Crystal record: Ag4STe (R-3m)

Ag4STe was built from Na4STe (R-3m; itself made from Na2Te by substitution) by replacing Na by Ag.

Method
We optimised the atoms and lattice with plane-wave PBE in VASP, keeping the symmetry. For comparison we relaxed it with the machine-learned potential PET-OMat-S and r2SCAN (VASP).

Computing times, on virtual CPUs of a shared server
Method | k-points | One run
PBE (VASP) | 8×8×8 | 74 s on 1 CPU
r2SCAN (VASP) | 8×8×8 | 1.7 min on 2 CPUs
PET-OMat-S | n/a | under 1 s on 1 CPU
One run is the wall time to compute the 6-atom cell from scratch, at fixed geometry with those k-points, plus any analysis of its bands, orbitals and charges, which differs between methods.

A machine-learned potential finds that this structure, once disturbed, distorts and gains at least 42 meV per atom. The density of states is a broadened average over interpolated bands, and can be 20% or more from the value at the Fermi level itself. The formation energy's elemental references include the S8 molecule.

Structure
The crystal is trigonal (R-3m). Its primitive cell in POSCAR format:
Ag4STe
1.0
2.2708 3.9331 0
-2.2708 3.9331 0
0 -2.6221 7.6433
Ag S Te
4 1 1
Direct
0.3857 0.3857 0.157
0.129 0.129 0.3871
0.871 0.871 0.6129
0.6143 0.6143 0.843
0.5 0.5 0.5
0 0 0

Properties
Property | Method and value
Formation energy (eV/atom) | PBE gives 0.006, PET-OMat-S gives −0.003, r2SCAN gives −0.046
Volume per atom (Å³) | PBE gives 22.75, PET-OMat-S gives 22.83, r2SCAN gives 22.30
Bulk modulus (GPa) | PET-OMat-S gives 56
Density of states at E_F (states/eV per atom) | PBE gives 0.12, r2SCAN gives 0.08
Highest phonon at Γ (cm⁻¹) | PBE gives 202, PET-OMat-S gives 203

It has no band gap in PBE, and the states at the Fermi level are mainly Te p and Ag d.

Stability
At 0 K, PBE finds it unstable, with imaginary vibration at the zone centre (down to 68i cm⁻¹).